Relaxed structures: NbSnPtS6

In NbSnPtS6, every Nb atom was replaced by Ti or Zr. Each began in the structure of NbSnPtS6, and the atoms and the lattice relaxed within its symmetry.

TiSnPtS6 (P3m1), relaxed in r2SCAN+rVV10 (VASP):
{"group": "P3m1", "cell": {"a": 3.546, "c": 16.959}, "sites": [["Pt", "1a", 0, 0, 0.9945], ["S", "1b", "1/3", "2/3", 0.0672], ["S", "1b", "1/3", "2/3", 0.419], ["S", "1b", "1/3", "2/3", 0.7549], ["S", "1c", "2/3", "1/3", 0.2415], ["S", "1c", "2/3", "1/3", 0.5955], ["S", "1c", "2/3", "1/3", 0.922], ["Sn", "1a", 0, 0, 0.3303], ["Ti", "1a", 0, 0, 0.6752]]}

TiSnPtS6 (P3m1), relaxed in rev-vdW-DF2 (Quantum ESPRESSO):
{"group": "P3m1", "cell": {"a": 3.561, "c": 16.698}, "sites": [["Pt", "1a", 0, 0, 0.994], ["S", "1b", "1/3", "2/3", 0.0681], ["S", "1b", "1/3", "2/3", 0.4213], ["S", "1b", "1/3", "2/3", 0.7573], ["S", "1c", "2/3", "1/3", 0.2382], ["S", "1c", "2/3", "1/3", 0.5951], ["S", "1c", "2/3", "1/3", 0.92], ["Sn", "1a", 0, 0, 0.3299], ["Ti", "1a", 0, 0, 0.6761]]}

ZrSnPtS6 (P3m1), relaxed in r2SCAN+rVV10 (VASP):
{"group": "P3m1", "cell": {"a": 3.623, "c": 16.992}, "sites": [["Pt", "1a", 0, 0, 0.9993], ["S", "1b", "1/3", "2/3", 0.0692], ["S", "1b", "1/3", "2/3", 0.4127], ["S", "1b", "1/3", "2/3", 0.7614], ["S", "1c", "2/3", "1/3", 0.2387], ["S", "1c", "2/3", "1/3", 0.5886], ["S", "1c", "2/3", "1/3", 0.9292], ["Sn", "1a", 0, 0, 0.3258], ["Zr", "1a", 0, 0, 0.675]]}

ZrSnPtS6 (P3m1), relaxed in rev-vdW-DF2 (Quantum ESPRESSO):
{"group": "P3m1", "cell": {"a": 3.635, "c": 16.753}, "sites": [["Pt", "1a", 0, 0, 0.9998], ["S", "1b", "1/3", "2/3", 0.0711], ["S", "1b", "1/3", "2/3", 0.4143], ["S", "1b", "1/3", "2/3", 0.7635], ["S", "1c", "2/3", "1/3", 0.2348], ["S", "1c", "2/3", "1/3", 0.588], ["S", "1c", "2/3", "1/3", 0.9284], ["Sn", "1a", 0, 0, 0.3246], ["Zr", "1a", 0, 0, 0.6757]]}

TiSnPtS6 (P3m1), held on the lattice of NbSnPtS6, relaxed in r2SCAN+rVV10 (VASP) (doubtful: two programs disagree under rev-vdW-DF2):
{"group": "P3m1", "cell": {"a": 3.532, "c": 17.124}, "sites": [["Pt", "1a", 0, 0, 0.9942], ["S", "1b", "1/3", "2/3", 0.0667], ["S", "1b", "1/3", "2/3", 0.4188], ["S", "1b", "1/3", "2/3", 0.7545], ["S", "1c", "2/3", "1/3", 0.2424], ["S", "1c", "2/3", "1/3", 0.5957], ["S", "1c", "2/3", "1/3", 0.9219], ["Sn", "1a", 0, 0, 0.3306], ["Ti", "1a", 0, 0, 0.6751]]}

TiSnPtS6 (P3m1), held on the lattice of NbSnPtS6, relaxed in rev-vdW-DF2 (Quantum ESPRESSO) (doubtful: two programs disagree under rev-vdW-DF2):
{"group": "P3m1", "cell": {"a": 3.543, "c": 16.878}, "sites": [["Pt", "1a", 0, 0, 0.9935], ["S", "1b", "1/3", "2/3", 0.0675], ["S", "1b", "1/3", "2/3", 0.4214], ["S", "1b", "1/3", "2/3", 0.7567], ["S", "1c", "2/3", "1/3", 0.2394], ["S", "1c", "2/3", "1/3", 0.5953], ["S", "1c", "2/3", "1/3", 0.9197], ["Sn", "1a", 0, 0, 0.3305], ["Ti", "1a", 0, 0, 0.676]]}
